Monoclinic IrPt3Ni4Si8 from first principles

The starting structure is that of NiSi (Pnma), with 3/8 of the Ni replaced by Pt and 1/8 of the Ni replaced by Ir in one ordered arrangement.

How was it computed?
PBEsol: plane-wave DFT (VASP), gave the structure
SevenNet-0: machine-learned potential, relaxed for itself

Computing times, on virtual CPUs of a shared server
Method | k-points | One run
PBEsol (VASP) | 4×9×4 | 3.5 min on 4 CPUs
SCAN (VASP) | 4×9×4 | 5.7 min on 6 CPUs
SevenNet-0 | n/a | under 1 s on 1 CPU
One run is the wall time to compute the 16-atom cell from scratch, at fixed geometry with those k-points, plus any analysis of its bands, orbitals and charges, which differs between methods.

The density of states is a broadened average over interpolated bands, and can be 20% or more from the value at the Fermi level itself. The properties listed below are for a state with no moment on Ni. The k-mesh alone can make changes of about 3% in the density of states, so its trend here is hardly resolved.

What does the calculation predict?
Property | PBEsol | SevenNet-0
Formation energy (eV/atom) | −0.661 | −0.595
Volume per atom (Å³) | 13.34 | 13.84
Bulk modulus (GPa) | n/a | 142
Density of states within 0.4 eV of E_F (states/eV per atom) | 0.27 | n/a

It has no band gap in PBEsol.

What is known of its stability?
At 0 K, SevenNet-0 finds no imaginary vibration in a supercell of 64 atoms.

Where are the atoms?
The crystal is monoclinic (Pm). Its primitive cell in extended XYZ format, in Å:
16
Lattice="-0.6967 0 7.8212 0 -3.4872 0 7.8275 0 -0.0008" pbc="T T T"
Si 5.51 -1.744 0.789
Si 1.657 0 6.882
Si 4.403 -1.744 5.58
Si 2.767 0 2.347
Si 1.113 -1.744 4.957
Si 5.992 0 2.92
Si 0.673 -1.744 1.485
Si 6.378 0 6.25
Ni 4.094 0 7.11
Ni 6.665 -1.744 4.714
Ni 7.042 0 0.713
Ni 0.036 -1.744 7.051
Ir 2.764 0 4.75
Pt 3.069 -1.744 0.676
Pt 4.427 -1.744 3.167
Pt 0.456 0 3.173